Relaxed structures: PbHgS2

The amount of As in PbHgS2 was varied, by putting it in place of one S atom (3-fold site) in cells of 28, 16 and 8 atoms. In each cell the atoms and the lattice relaxed.

PbHgS2 (R3m), relaxed in r2SCAN+rVV10 (VASP):
{"group": "R3m", "cell": {"a": 4.064, "c": 22.514}, "sites": [["Hg", "3a", 0, 0, 0.9492], ["Pb", "3a", 0, 0, 0.105], ["S", "3a", 0, 0, 0.6658], ["S", "3a", 0, 0, 0.8377]]}

As substituting for S (3-fold site) in PbHgS2 (R3m), 7.14% As, relaxed in r2SCAN+rVV10 (VASP):
{"group": "R3", "cell": {"a": 10.76, "c": 22.551}, "sites": [["As", "3a", 0, 0, 0.8131], ["Hg", "3a", 0, 0, 0.092], ["Hg", "9b", 0.0444, 0.8127, 0.758], ["Hg", "9b", 0.1372, 0.428, 0.0923], ["Pb", "3a", 0, 0, 0.2478], ["Pb", "9b", 0.0498, 0.8116, 0.9142], ["Pb", "9b", 0.1435, 0.4285, 0.2474], ["S", "3a", 0, 0, 0.9814], ["S", "9b", 0.0431, 0.8078, 0.4747], ["S", "9b", 0.0486, 0.8075, 0.6466], ["S", "9b", 0.1416, 0.429, 0.9807], ["S", "9b", 0.1441, 0.4299, 0.8092]]}

As substituting for S (3-fold site) in PbHgS2 (R3m), 7.14% As, relaxed in rev-vdW-DF2 (VASP):
{"group": "R3", "cell": {"a": 10.825, "c": 22.618}, "sites": [["As", "3a", 0, 0, 0.1857], ["Hg", "3a", 0, 0, 0.9084], ["Hg", "9b", 0.0439, 0.2388, 0.5746], ["Hg", "9b", 0.1459, 0.7114, 0.9089], ["Pb", "3a", 0, 0, 0.753], ["Pb", "9b", 0.0482, 0.2382, 0.4199], ["Pb", "9b", 0.1444, 0.7169, 0.7528], ["S", "3a", 0, 0, 0.0192], ["S", "9b", 0.0455, 0.2372, 0.6862], ["S", "9b", 0.0473, 0.2366, 0.8564], ["S", "9b", 0.1409, 0.7152, 0.0205], ["S", "9b", 0.1416, 0.7106, 0.1908]]}

As substituting for S (3-fold site) in PbHgS2 (R3m), 12.5% As, relaxed in r2SCAN+rVV10 (VASP):
{"group": "R3m", "cell": {"a": 8.12, "c": 22.818}, "sites": [["As", "3a", 0, 0, 0.1709], ["Hg", "3a", 0, 0, 0.4496], ["Hg", "9b", 0.1722, 0.3444, 0.7818], ["Pb", "3a", 0, 0, 0.603], ["Pb", "9b", 0.001, 0.5005, 0.6069], ["S", "3a", 0, 0, 0.3389], ["S", "9b", 0.0069, 0.5035, 0.3375], ["S", "9b", 0.1676, 0.3353, 0.4966]]}

As substituting for S (3-fold site) in PbHgS2 (R3m), 12.5% As, relaxed in rev-vdW-DF2 (VASP):
{"group": "R3m", "cell": {"a": 8.164, "c": 22.884}, "sites": [["As", "3a", 0, 0, 0.1719], ["Hg", "3a", 0, 0, 0.449], ["Hg", "9b", 0.1718, 0.3436, 0.7815], ["Pb", "3a", 0, 0, 0.6016], ["Pb", "9b", 0.0019, 0.501, 0.6065], ["S", "3a", 0, 0, 0.3384], ["S", "9b", 0.0075, 0.5038, 0.3371], ["S", "9b", 0.1674, 0.3348, 0.4982]]}

As substituting for S (3-fold site) in PbHgS2 (R3m), 25% As, relaxed in r2SCAN+rVV10 (VASP):
8
Lattice="-4.0261 0 0 2.0131 -3.4867 0 0 2.3245 15.4013" pbc="T T T"
Hg 0 0 1.277
S 0 0 3.814
Pb 0 -2.324 5.325
S 0 0 7.711
Hg -2.013 1.162 8.864
S -2.013 1.162 11.369
Pb -2.013 -1.162 12.903
As -2.013 1.162 15.376

As substituting for S (3-fold site) in PbHgS2 (R3m), 25% As, relaxed in rev-vdW-DF2 (VASP):
8
Lattice="-4.045 0 0 2.0225 -3.503 0 0 2.3354 15.4527" pbc="T T T"
Hg 0 0 1.294
S 0 0 3.836
Pb 0 -2.335 5.361
S 0 0 7.71
Hg -2.022 1.168 8.899
S -2.022 1.168 11.414
Pb -2.022 -1.168 12.966
As -2.022 1.168 15.381
